Relaxed structures: SnGeSeTe

The amount of Sb in SnGeSeTe was varied, by putting it in place of one Te atom in cells of 32 and 16 atoms. In each cell the atoms and the lattice relaxed.

SnGeSeTe (Pmn21), relaxed in rev-vdW-DF2 (VASP):
{"group": "Pmn2_1", "cell": {"a": 4.154, "b": 11.424, "c": 4.713}, "sites": [["Ge", "2a", 0, 0.6208, 0.1371], ["Se", "2a", 0, 0.4036, 0.9838], ["Sn", "2a", 0, 0.1547, 0.4068], ["Te", "2a", 0, 0.8911, 0.4723]]}

Sb substituting for Te in SnGeSeTe (Pmn21), 12.5% Sb, relaxed in rev-vdW-DF2 (VASP):
32
Lattice="0 -0.0061 9.3683 8.253 -0.0031 4.6842 0 11.4982 -0.0071" pbc="T T T"
Ge 0 7.132 0.572
Sn 0 1.868 1.995
Sb 0 10.395 2.15
Se 2.025 6.852 2.239
Ge 2.034 4.361 3.006
Sn 2.047 9.579 4.096
Sn 6.246 9.867 4.389
Te 2.065 1.148 4.526
Te 6.199 1.339 4.556
Se 4.125 4.636 4.623
Se 0 4.626 4.675
Ge 4.121 7.137 5.292
Ge 0 7.137 5.358
Sn 0 1.655 6.581
Sn 4.101 1.716 6.621
Se 6.228 6.849 6.923
Te 0 10.168 6.923
Te 4.05 10.201 6.883
Se 2.095 6.884 6.98
Ge 2.081 4.395 7.618
Ge 6.219 4.358 7.69
Sn 6.206 9.576 8.78
Sn 2.007 9.864 9.073
Te 6.188 1.145 9.21
Te 2.054 1.336 9.24
Se 0 4.659 9.236
Se 4.128 4.633 9.308
Ge 4.132 7.134 9.976
Sn 4.152 1.713 11.305
Te 4.203 10.198 11.567
Se 6.158 6.881 11.664
Ge 6.172 4.391 12.302

Sb substituting for Te in SnGeSeTe (Pmn21), 25% Sb, relaxed in rev-vdW-DF2 (VASP):
16
Lattice="-4.1379 0.0677 -4.5838 4.1379 0.0677 -4.5838 0 -11.8435 0.1606" pbc="T T T"
Ge 0 -4.493 -8.445
Sb 0 -1.528 -7.243
Sn 0 -10.363 -7.044
Se -2.094 -4.665 -6.775
Se 2.094 -4.665 -6.775
Ge -2.084 -7.177 -6.206
Ge 2.084 -7.177 -6.206
Sn -2.046 -1.426 -5.005
Sn 2.046 -1.426 -5.005
Te -2.05 -10.305 -4.626
Te 2.05 -10.305 -4.626
Se 0 -7.008 -4.535
Ge 0 -4.527 -3.894
Te 0 -1.228 -2.515
Sn 0 -10.071 -2.404
Se 0 -7.164 0.081
